Relaxed structures: Nb2W4Mo3

Films of Nb2W4Mo3 were cut with (0001) or (10-10) faces. Each has the bulk's composition, and bare surfaces. Indices refer to the conventional cell of the ordered crystal (P-3m1). The in-plane lattice was held at the bulk's, and all atoms relaxed.

Nb2W4Mo3 (P-3m1), relaxed in SG4 (VASP):
{"group": "P-3m1", "cell": {"a": 4.483, "c": 8.247}, "sites": [["Mo", "1a", 0, 0, 0], ["Mo", "2d", "1/3", "2/3", 0.443], ["Nb", "2d", "1/3", "2/3", 0.7772], ["W", "2c", 0, 0, 0.3356], ["W", "2d", "1/3", "2/3", 0.1121]]}

The (0001) surface of Nb2W4Mo3 (P-3m1), 8.2 Å film, relaxed in r2SCAN (VASP):
9
Lattice="4.512 0 0 -2.256 3.9075 0 0 0 20.308" pbc="T T F"
Mo 0 2.605 6.738
W 0 0 7.466
Nb 2.256 1.302 8.222
W 0 2.605 9.229
Mo 0 0 10.154
W 2.256 1.302 11.079
Nb 0 2.605 12.086
W 0 0 12.842
Mo 2.256 1.302 13.57

The (0001) surface of Nb2W4Mo3 (P-3m1), 8.2 Å film, relaxed in PBEsol (GPAW):
9
Lattice="4.4759 0 0 -2.238 3.8763 0 0 0 20.308" pbc="T T F"
Mo 0 2.584 6.758
W 0 0 7.477
Nb 2.238 1.292 8.232
W 0 2.584 9.245
Mo 0 0 10.154
W 2.238 1.292 11.063
Nb 0 2.584 12.076
W 0 0 12.831
Mo 2.238 1.292 13.55

The (0001) surface of Nb2W4Mo3 (P-3m1), 8.2 Å film, relaxed in SG4 (VASP):
9
Lattice="4.4831 0 0 -2.2416 3.8825 0 0 0 20.308" pbc="T T F"
Mo 0 2.588 6.755
W 0 0 7.477
Nb 2.242 1.294 8.229
W 0 2.588 9.244
Mo 0 0 10.154
W 2.242 1.294 11.064
Nb 0 2.588 12.079
W 0 0 12.831
Mo 2.242 1.294 13.553

The (10-10) surface of Nb2W4Mo3 (P-3m1), 7.8 Å film, relaxed in r2SCAN (VASP):
18
Lattice="4.512 0 0 0 8.2946 0 0 0 19.4644" pbc="T T F"
Nb 0 6.55 6.533
W 0 1.006 6.686
Mo 0 3.74 6.668
W 2.256 2.787 7.745
Mo 2.256 0.011 7.776
W 2.256 5.522 7.762
Nb 0 1.837 9.093
Mo 0 4.612 9.062
W 0 7.339 9.067
W 2.256 0.955 10.397
Mo 2.256 3.682 10.403
Nb 2.256 6.458 10.372
W 0 2.773 11.703
W 0 5.508 11.719
Mo 0 8.283 11.688
Mo 2.256 4.555 12.797
W 2.256 7.289 12.778
Nb 2.256 1.744 12.931

The (10-10) surface of Nb2W4Mo3 (P-3m1), 7.8 Å film, relaxed in PBEsol (GPAW):
18
Lattice="4.4759 0 0 0 8.2434 0 0 0 19.4644" pbc="T T F"
Nb 0 6.508 6.564
W 0 1.001 6.704
Mo 0 3.712 6.689
Mo 2.238 0.011 7.789
W 2.238 2.769 7.763
W 2.238 5.493 7.778
Nb 0 1.827 9.101
Mo 0 4.584 9.072
W 0 7.297 9.075
W 2.238 0.946 10.39
Mo 2.238 3.66 10.393
Nb 2.238 6.416 10.363
W 0 2.751 11.686
W 0 5.475 11.701
Mo 0 8.233 11.675
Mo 2.238 4.531 12.776
W 2.238 7.242 12.76
Nb 2.238 1.735 12.9

The (10-10) surface of Nb2W4Mo3 (P-3m1), 7.8 Å film, relaxed in SG4 (VASP):
18
Lattice="4.4831 0 0 0 8.2463 0 0 0 19.4644" pbc="T T F"
Nb 0 6.513 6.555
W 0 1.005 6.698
Mo 0 3.717 6.685
Mo 2.242 0.008 7.787
W 2.242 2.765 7.762
W 2.242 5.491 7.775
Nb 0 1.829 9.1
Mo 0 4.586 9.068
W 0 7.301 9.073
W 2.242 0.945 10.392
Mo 2.242 3.661 10.396
Nb 2.242 6.417 10.365
W 0 2.756 11.689
W 0 5.482 11.703
Mo 0 8.239 11.677
Mo 2.242 4.529 12.78
W 2.242 7.242 12.766
Nb 2.242 1.734 12.909
